Relaxed structures: Hf3TiN2

A uniaxial stress strained Hf3TiN2 along [001]. Positive strain is tensile. Indices refer to the conventional cell of the ordered crystal (Amm2). On the tetragonal axes of the simpler crystal in which Ti and Hf aren't told apart, [001] is of the type <110>. The atoms and the rest of the lattice relaxed, so that the only stress is the imposed one.

Hf3TiN2 (Amm2), -1.2% uniaxial strain along [001], relaxed in PBEsol (Quantum ESPRESSO):
{"group": "Amm2", "cell": {"a": 3.182, "b": 7.517, "c": 7.134}, "sites": [["Hf", "2b", 0.5, 0, 0.2024], ["Hf", "4d", 0, 0.2071, 0.5014], ["N", "2a", 0, 0, 0.9875], ["N", "2b", 0.5, 0, 0.5085], ["Ti", "2b", 0.5, 0, 0.7989]]}

Hf3TiN2 (Amm2), +1.2% uniaxial strain along [001], relaxed in PBEsol (Quantum ESPRESSO):
{"group": "Amm2", "cell": {"a": 3.169, "b": 7.478, "c": 7.307}, "sites": [["Hf", "2b", 0.5, 0, 0.2026], ["Hf", "4d", 0, 0.2061, 0.5009], ["N", "2a", 0, 0, 0.988], ["N", "2b", 0.5, 0, 0.5082], ["Ti", "2b", 0.5, 0, 0.7994]]}

Hf3TiN2 (Amm2), +2.4% uniaxial strain along [001], relaxed in PBEsol (Quantum ESPRESSO):
{"group": "Amm2", "cell": {"a": 3.162, "b": 7.46, "c": 7.394}, "sites": [["Hf", "2b", 0.5, 0, 0.2026], ["Hf", "4d", 0, 0.2056, 0.5007], ["N", "2a", 0, 0, 0.9883], ["N", "2b", 0.5, 0, 0.508], ["Ti", "2b", 0.5, 0, 0.7998]]}

Hf3TiN2 (Amm2), +2.4% uniaxial strain along [001], other dimensions held, relaxed in PBEsol (Quantum ESPRESSO):
{"group": "Amm2", "cell": {"a": 3.175, "b": 7.498, "c": 7.394}, "sites": [["Hf", "2b", 0.5, 0, 0.2023], ["Hf", "4d", 0, 0.2055, 0.5007], ["N", "2a", 0, 0, 0.9884], ["N", "2b", 0.5, 0, 0.508], ["Ti", "2b", 0.5, 0, 0.8]]}
